Crystal record: Ru2CoPt4Ge2Si2 (P3m1)

Ru2CoPt4Ge2Si2 was modelled from Ru2Ni5Ge2Si2 (P3m1; itself made from Ni7Ge4 by substitution) by replacing Ni by Co, then replacing 80% of the Co by Pt in an ordered pattern.

PBEsol: plane-wave DFT (GPAW), gave the structure
MACE-MPA-0: machine-learned potential, relaxed for itself
MS2: meta-GGA DFT (VASP), at the PBEsol geometry

Computing times, on virtual CPUs of a shared Intel Xeon server
Method | k-points | One run
PBEsol (GPAW) | 10×10×3 | 1.7 min on 8 CPUs
MS2 (VASP) | 10×10×3 | not given
MACE-MPA-0 | n/a | under 1 s on 1 CPU
One run is the wall time to compute the 11-atom cell from scratch, at fixed geometry with those k-points, plus any analysis of its bands, orbitals and charges, which differs between methods.

A machine-learned potential finds that this structure, once disturbed, distorts and gains at least 25 meV per atom. The properties listed below are for a state with no moment on Co. The density of states is a broadened average over interpolated bands, and can be 20% or more from the value at the Fermi level itself.

The crystal is trigonal (P3m1). Its primitive cell in extended XYZ format, in Å:
11
Lattice="4.0672 0 0 -2.0336 3.5223 0 0 0 11.4158" pbc="T T T"
Si 2.034 1.174 3.047
Si 0 2.348 0.021
Pt 0 0 10.312
Pt 0 0 1.43
Pt 2.034 1.174 5.802
Pt 0 2.348 8.867
Co 0 0 7.369
Ge 2.034 1.174 8.237
Ge 0 2.348 5.232
Ru 0 0 4.138
Ru 0 2.348 2.625

Property | PBEsol | MACE-MPA-0 | MS2
Formation energy (eV/atom) | −0.261 | −0.245 | n/a
Volume per atom (Å³) | 14.87 | 15.31 | n/a
Density of states within 0.4 eV of E_F (states/eV per atom) | 0.61 | n/a | 0.54

It has no band gap in PBEsol, and the states at the Fermi level are mainly Ru d, Pt d and Co d.

At 0 K, MACE-MPA-0 finds it unstable, with imaginary vibration at the zone centre (down to 25i cm⁻¹).